Relaxed structures: B8N6PAs

Hydrostatic pressure was applied to B8N6PAs. The atoms and the lattice relaxed at each pressure.

B8N6PAs (Pmm2), at 1.5 GPa, relaxed in PBE+D3(BJ) (VASP):
{"group": "Pmm2", "cell": {"a": 2.689, "b": 12.697, "c": 4.772}, "sites": [["As", "1d", 0.5, 0.5, 0.6733], ["B", "1a", 0, 0, 0.5407], ["B", "1b", 0, 0.5, 0.4407], ["B", "1c", 0.5, 0, 0.9545], ["B", "1d", 0.5, 0.5, 0.0475], ["B", "2g", 0, 0.2473, 0.1696], ["B", "2h", 0.5, 0.2498, 0.6697], ["N", "1b", 0, 0.5, 0.1564], ["N", "1c", 0.5, 0, 0.6624], ["N", "2g", 0, 0.2482, 0.8352], ["N", "2h", 0.5, 0.2493, 0.3351], ["P", "1a", 0, 0, 0.1723]]}

B8N6PAs (Pmm2), at 3 GPa, relaxed in PBE+D3(BJ) (VASP):
{"group": "Pmm2", "cell": {"a": 2.683, "b": 12.341, "c": 4.767}, "sites": [["As", "1d", 0.5, 0.5, 0.6757], ["B", "1a", 0, 0, 0.54], ["B", "1b", 0, 0.5, 0.4423], ["B", "1c", 0.5, 0, 0.9537], ["B", "1d", 0.5, 0.5, 0.0496], ["B", "2g", 0, 0.2468, 0.1689], ["B", "2h", 0.5, 0.2498, 0.669], ["N", "1b", 0, 0.5, 0.1583], ["N", "1c", 0.5, 0, 0.6617], ["N", "2g", 0, 0.2478, 0.8345], ["N", "2h", 0.5, 0.2492, 0.3344], ["P", "1a", 0, 0, 0.1717]]}

B8N6PAs (Pmm2), at 4.5 GPa, relaxed in PBE+D3(BJ) (VASP):
{"group": "Pmm2", "cell": {"a": 2.679, "b": 12.07, "c": 4.76}, "sites": [["As", "1d", 0.5, 0.5, 0.6761], ["B", "1a", 0, 0, 0.5403], ["B", "1b", 0, 0.5, 0.4423], ["B", "1c", 0.5, 0, 0.9539], ["B", "1d", 0.5, 0.5, 0.0499], ["B", "2g", 0, 0.2463, 0.1687], ["B", "2h", 0.5, 0.2498, 0.6688], ["N", "1b", 0, 0.5, 0.1583], ["N", "1c", 0.5, 0, 0.6619], ["N", "2g", 0, 0.2476, 0.8343], ["N", "2h", 0.5, 0.2492, 0.3343], ["P", "1a", 0, 0, 0.1721]]}
